Computed properties of CH3PbNO (Pnma)

CH3PbNO was built from CH3GeNO (Pnma) by replacing Ge by Pb.

Method
r2SCAN+D3(BJ): meta-GGA DFT (our DFT code), gave the structure
HSE06+D3(BJ): hybrid DFT (our DFT code), at the r2SCAN+D3(BJ) geometry
rVV10: plane-wave DFT (our DFT code), relaxed for itself

Computing times, on virtual CPUs of a shared AMD EPYC server
Method | k-points | One run
r2SCAN+D3(BJ) (our DFT code) | 3×3×3 | 50 s on 1 CPU
r2SCAN+D3(BJ) (VASP) | 3×3×3 | not given
rVV10 (our DFT code) | 3×3×3 | 45 s on 1 CPU
SCAN+rVV10 (VASP) | 3×3×3 | not given
r2SCAN+rVV10 (our DFT code) | 3×3×3 | 29 s on 1 CPU
r2SCANh+SOC (our DFT code) | 2×2×2 | 2.1 min on 4 CPUs
HSE06+D3(BJ) (our DFT code) | 3×3×3 | 67 s on 2 CPUs
HSE06+BSE (VASP) | 3×4×4 | not given
One run is the wall time to compute the 28-atom cell from scratch, at fixed geometry with those k-points, plus any analysis of its bands, orbitals and charges, which differs between methods. Semilocal runs correct the energies, forces and stresses of HSE06+D3(BJ) (our DFT code) for a coarse k-mesh, and a single run's time leaves them out. The time of a method with +BSE in its name includes its semilocal bands and screening, but not the run whose gap it borrows.

Spin-orbit coupling is left out of the properties listed below, though the crystal holds Pb. The formation energy's elemental references include diamond-cubic C. The HSE06+D3(BJ) k-mesh is coarse, which can put its gap about 0.05 eV off.

Structure
data_CH3PbNO
_symmetry_space_group_name_H-M 'Pnma'
_symmetry_Int_Tables_number 62
_cell_length_a 8.163
_cell_length_b 6.782
_cell_length_c 7.073
_cell_angle_alpha 90
_cell_angle_beta 90
_cell_angle_gamma 90
loop_
_atom_site_label
_atom_site_fract_x
_atom_site_fract_y
_atom_site_fract_z
H1 0.358 0.25 0.0693
H2 0.1711 0.0284 0.3679
C1 0.0257 0.25 0.8877
N1 0.4923 0.25 0.4467
O1 0.064 0.25 0.7261
Pb1 0.2382 0.25 0.2731

Properties
Property | r2SCAN+D3(BJ) | HSE06+D3(BJ) | rVV10
Band gap (eV) | 3.80 | 4.72 | 2.99
Formation energy (eV/atom) | 0.006 | n/a | 0.023
Volume per atom (Å³) | 13.98 | n/a | 13.87
Bulk modulus (GPa) | n/a | n/a | 13

In r2SCAN+D3(BJ) the gap is direct; the valence edge is mainly N p and O p; the conduction edge is mainly H s and Pb s. The machine-learned potential SevenNet-l3i5+D3(BJ) has no result, as it relaxes the crystal to another structure. Excitons were added by the Bethe-Salpeter equation (HSE06+BSE, in VASP), on PBEsol bands moved rigidly to the gap of HSE06+D3(BJ). In tests, such excitons' binding energies lay up to 35% above those of published calculations. The ions are held still. In a polar crystal their screening weakens the real binding, at times severalfold if it is well under 1 eV. The equation's k-mesh and limited bands can put its refractive index 5% off, or 10% near the absorption edge. HSE06's gap is often 1 to 3 eV too narrow in a wide-gap crystal, and about 1 eV in a thin film, which puts the excitons too low by as much, and an index up to 15% too high. In HSE06+BSE, the lowest direct exciton's binding energy is 0.85 eV, the lowest bright exciton's energy is 3.99 eV and the mean refractive index at 589 nm is 1.96. The binding energy counts from the smallest direct gap, and that exciton is dark or weak.

Stability
At 0 K, rVV10 finds a vibration that is very soft or unstable.